Relaxed structures: CdSe

One point defect at a time was put into CdSe: Se vacancy; Cd vacancy; H interstitial. The perfect cell has 32 atoms. Its lattice was held, and the atoms relaxed.

A neutral Se vacancy in CdSe (Fm-3m), 32-atom cell, relaxed in PBE (VASP):
{"group": "Im-3m", "cell": {"a": 11.496}, "sites": [["Cd", "8c", 0.25, 0.25, 0.25], ["Cd", "12d", 0, 0.25, 0.5], ["Cd", "12e", 0, 0, 0.2603], ["Se", "6b", 0, 0, 0.5], ["Se", "24h", 0, 0.2452, 0.2452]]}

A neutral Cd vacancy in CdSe (Fm-3m), 32-atom cell, relaxed in PBE (VASP):
{"group": "R-3", "cell": {"a": 16.257, "c": 9.955}, "sites": [["Cd", "9d", 0, 0.5, 0.5], ["Cd", "18f", 0.0002, 0.7527, 0.5014], ["Cd", "18f", 0.0818, 0.1652, 0.1702], ["Se", "3a", 0, 0, 0], ["Se", "9e", 0, 0.5, 0], ["Se", "18f", 0.0072, 0.2535, 0.0143], ["Se", "18f", 0.0791, 0.1751, 0.6751]]}

A neutral H interstitial in CdSe (Fm-3m), 32-atom cell, relaxed in PBE (VASP):
{"group": "Fmm2", "cell": {"a": 11.496, "b": 16.257, "c": 16.257}, "sites": [["Cd", "8b", 0.25, 0.25, 0.0035], ["Cd", "8b", 0.25, 0.25, 0.2528], ["Cd", "8c", 0, 0.1225, 0.6259], ["Cd", "8c", 0, 0.1236, 0.8775], ["Cd", "8c", 0, 0.1328, 0.3776], ["Cd", "8c", 0, 0.1376, 0.1201], ["Cd", "8d", 0.2455, 0, 0.754], ["Cd", "8d", 0.2498, 0, 0.5032], ["H", "4a", 0, 0, 0.1709], ["Se", "4a", 0, 0, 0.0109], ["Se", "4a", 0, 0, 0.2646], ["Se", "4a", 0, 0, 0.489], ["Se", "4a", 0, 0, 0.7462], ["Se", "8c", 0, 0.2435, 0.5031], ["Se", "8c", 0, 0.2473, 0.252], ["Se", "16e", 0.2414, 0.1252, 0.8784], ["Se", "16e", 0.2479, 0.1241, 0.1289]]}
